Relaxed structures: Fe3Ga

In Fe3Ga, one Fe atom in 24 was replaced by Mn or Co. All runs used one cell of 32 atoms, in which the atoms and the lattice relaxed.

Mn substituting for Fe in Fe3Ga (Pm-3m), 1 in 24, spin-polarized, relaxed in PBEsol:
{"group": "P4/mmm", "cell": {"a": 7.18, "c": 7.227}, "sites": [["Fe", "1b", 0, 0, 0.5], ["Fe", "1c", 0.5, 0.5, 0], ["Fe", "1d", 0.5, 0.5, 0.5], ["Fe", "2e", 0, 0.5, 0.5], ["Fe", "2f", 0, 0.5, 0], ["Fe", "8s", 0, 0.2512, 0.2512], ["Fe", "8t", 0.2505, 0.5, 0.2501], ["Ga", "4j", 0.2498, 0.2498, 0], ["Ga", "4k", 0.2502, 0.2502, 0.5], ["Mn", "1a", 0, 0, 0]]}

Mn substituting for Fe in Fe3Ga (Pm-3m), 1 in 24, spin-polarized, relaxed in r2SCAN:
{"group": "P4/mmm", "cell": {"a": 7.248, "c": 7.386}, "sites": [["Fe", "1b", 0, 0, 0.5], ["Fe", "1c", 0.5, 0.5, 0], ["Fe", "1d", 0.5, 0.5, 0.5], ["Fe", "2e", 0, 0.5, 0.5], ["Fe", "2f", 0, 0.5, 0], ["Fe", "8s", 0, 0.2517, 0.2529], ["Fe", "8t", 0.2508, 0.5, 0.2496], ["Ga", "4j", 0.2492, 0.2492, 0], ["Ga", "4k", 0.2508, 0.2508, 0.5], ["Mn", "1a", 0, 0, 0]]}

Co substituting for Fe in Fe3Ga (Pm-3m), 1 in 24, spin-polarized, relaxed in PBEsol:
{"group": "P4/mmm", "cell": {"a": 7.18, "c": 7.23}, "sites": [["Co", "1a", 0, 0, 0], ["Fe", "1b", 0, 0, 0.5], ["Fe", "1c", 0.5, 0.5, 0], ["Fe", "1d", 0.5, 0.5, 0.5], ["Fe", "2e", 0, 0.5, 0.5], ["Fe", "2f", 0, 0.5, 0], ["Fe", "8s", 0, 0.2495, 0.2499], ["Fe", "8t", 0.2495, 0.5, 0.2492], ["Ga", "4j", 0.2491, 0.2491, 0], ["Ga", "4k", 0.2502, 0.2502, 0.5]]}

Co substituting for Fe in Fe3Ga (Pm-3m), 1 in 24, spin-polarized, relaxed in r2SCAN:
{"group": "P4/mmm", "cell": {"a": 7.27, "c": 7.297}, "sites": [["Co", "1a", 0, 0, 0], ["Fe", "1b", 0, 0, 0.5], ["Fe", "1c", 0.5, 0.5, 0], ["Fe", "1d", 0.5, 0.5, 0.5], ["Fe", "2e", 0, 0.5, 0.5], ["Fe", "2f", 0, 0.5, 0], ["Fe", "8s", 0, 0.249, 0.2488], ["Fe", "8t", 0.2493, 0.5, 0.2495], ["Ga", "4j", 0.2501, 0.2501, 0], ["Ga", "4k", 0.2498, 0.2498, 0.5]]}
